Crystal record: Rb4ZnPAs (R3m)

This crystal was built from K4ZnPAs (R3m; itself made from K4CdP2 by substitution) by replacing K by Rb.

The geometry is from r2SCAN (VASP, 450 eV cutoff) under symmetry constraints. Single-point runs followed with the hybrid HSE06@PBE (GPAW). Values from PBEsol (VASP) and the machine-learned potential MACE-MPA-0 follow a separate relaxation.

Computing times, on virtual CPUs of a shared server
Method | k-points | One run
r2SCAN (VASP) | 6×6×6 | not given
PBEsol (VASP) | 6×6×6 | not given
revTPSS (VASP) | 6×6×6 | not given
HSE06@PBE (GPAW) | 3×3×3 | 5.7 min on 2 CPUs
MACE-MPA-0 | n/a | under 1 s on 1 CPU
One run is the wall time to compute the 7-atom cell from scratch, at fixed geometry with those k-points, plus any analysis of its bands, orbitals and charges, which differs between methods.

The formation energy's elemental references include orthorhombic P.

Trigonal, R3m (No. 160, hexagonal axes), with a = 5.947 Å, c = 27.201 Å
P 3a (0, 0, 0.5824)
Rb 3a (0, 0, 0.8805), 3a (0, 0, 0.7071), 3a (0, 0, 0.2903), 3a (0, 0, 0.1206)
Zn 3a (0, 0, 0.5017)
As 3a (0, 0, 0.4174)

Property | r2SCAN | HSE06@PBE | PBEsol | MACE-MPA-0
Band gap (eV) | 1.02 | 1.28 | 0.67 | n/a
Formation energy (eV/atom) | −0.533 | n/a | −0.377 | −0.393
Volume per atom (Å³) | 39.67 | n/a | 38.39 | 40.45
Bulk modulus (GPa) | n/a | n/a | n/a | 14
Harmonic-mean electron mass (m_e) | 0.275 | n/a | 0.246 | n/a
Harmonic-mean hole mass (m_e) | 2.02 | n/a | 1.73 | n/a

In r2SCAN the gap is indirect; the valence edge is mainly As p and P p; the conduction edge is mainly Rb s, As s and P s.

At 0 K, MACE-MPA-0 finds no imaginary vibration in a supercell of 28 atoms.